Relaxed structures: Na3Sb

In Na3Sb, one Na atom in 18 (9-fold site) was replaced by Cd or Pb. All runs used one cell of 24 atoms, in which the atoms and the lattice relaxed.

Na3Sb (P63/mmc), relaxed in r2SCAN+D3(BJ) (VASP):
{"group": "P6_3/mmc", "cell": {"a": 5.265, "c": 9.369}, "sites": [["Na", "2b", 0, 0, 0.25], ["Na", "4f", "1/3", "2/3", 0.5843], ["Sb", "2c", "1/3", "2/3", 0.25]]}

Cd substituting for Na (9-fold site) in Na3Sb (P63/mmc), 1 in 18, spin-polarized, relaxed in PBEsol (VASP):
{"group": "P-62m", "cell": {"a": 9.171, "c": 9.521}, "sites": [["Cd", "1b", 0, 0, 0.5], ["Na", "1a", 0, 0, 0], ["Na", "2c", "1/3", "2/3", 0], ["Na", "2d", "1/3", "2/3", 0.5], ["Na", "6i", 0, 0.3184, 0.3295], ["Na", "6i", 0, 0.6626, 0.1657], ["Sb", "3f", 0, 0.3338, 0], ["Sb", "3g", 0, 0.6794, 0.5]]}

Cd substituting for Na (9-fold site) in Na3Sb (P63/mmc), 1 in 18, spin-polarized, relaxed in r2SCAN+D3(BJ) (VASP):
{"group": "P-62m", "cell": {"a": 9.094, "c": 9.426}, "sites": [["Cd", "1b", 0, 0, 0.5], ["Na", "1a", 0, 0, 0], ["Na", "2c", "1/3", "2/3", 0], ["Na", "2d", "1/3", "2/3", 0.5], ["Na", "6i", 0, 0.3203, 0.3299], ["Na", "6i", 0, 0.6639, 0.164], ["Sb", "3f", 0, 0.3341, 0], ["Sb", "3g", 0, 0.6748, 0.5]]}

Cd substituting for Na (9-fold site) in Na3Sb (P63/mmc), 1 in 18, spin-polarized, relaxed in WC (SIESTA):
{"group": "P-62m", "cell": {"a": 9.219, "c": 9.539}, "sites": [["Cd", "1b", 0, 0, 0.5], ["Na", "1a", 0, 0, 0], ["Na", "2c", "1/3", "2/3", 0], ["Na", "2d", "1/3", "2/3", 0.5], ["Na", "6i", 0, 0.3173, 0.33], ["Na", "6i", 0, 0.6623, 0.1663], ["Sb", "3f", 0, 0.3338, 0], ["Sb", "3g", 0, 0.678, 0.5]]}

Pb substituting for Na (9-fold site) in Na3Sb (P63/mmc), 1 in 18, relaxed in PBEsol (VASP):
{"group": "P3", "cell": {"a": 9.221, "c": 9.463}, "sites": [["Na", "1a", 0, 0, 0.2279], ["Na", "1a", 0, 0, 0.7096], ["Na", "1b", "1/3", "2/3", 0.2146], ["Na", "1b", "1/3", "2/3", 0.6992], ["Na", "1c", "2/3", "1/3", 0.2638], ["Na", "3d", 0.0315, 0.3385, 0.9187], ["Na", "3d", 0.036, 0.6969, 0.4156], ["Na", "3d", 0.3658, 0.3295, 0.0836], ["Na", "3d", 0.3983, 0.0677, 0.5785], ["Pb", "1c", "2/3", "1/3", 0.8506], ["Sb", "3d", 0.3353, 0.0008, 0.2527], ["Sb", "3d", 0.3395, 0.3346, 0.7499]]}

Pb substituting for Na (9-fold site) in Na3Sb (P63/mmc), 1 in 18, relaxed in r2SCAN+D3(BJ) (VASP):
{"group": "P3", "cell": {"a": 9.171, "c": 9.368}, "sites": [["Na", "1a", 0, 0, 0.229], ["Na", "1a", 0, 0, 0.71], ["Na", "1b", "1/3", "2/3", 0.2175], ["Na", "1b", "1/3", "2/3", 0.7022], ["Na", "1c", "2/3", "1/3", 0.2617], ["Na", "3d", 0.0299, 0.3405, 0.9206], ["Na", "3d", 0.0308, 0.6918, 0.4132], ["Na", "3d", 0.3656, 0.3286, 0.0823], ["Na", "3d", 0.3925, 0.0625, 0.5817], ["Pb", "1c", "2/3", "1/3", 0.8389], ["Sb", "3d", 0.0001, 0.3343, 0.2541], ["Sb", "3d", 0.0023, 0.6677, 0.7493]]}
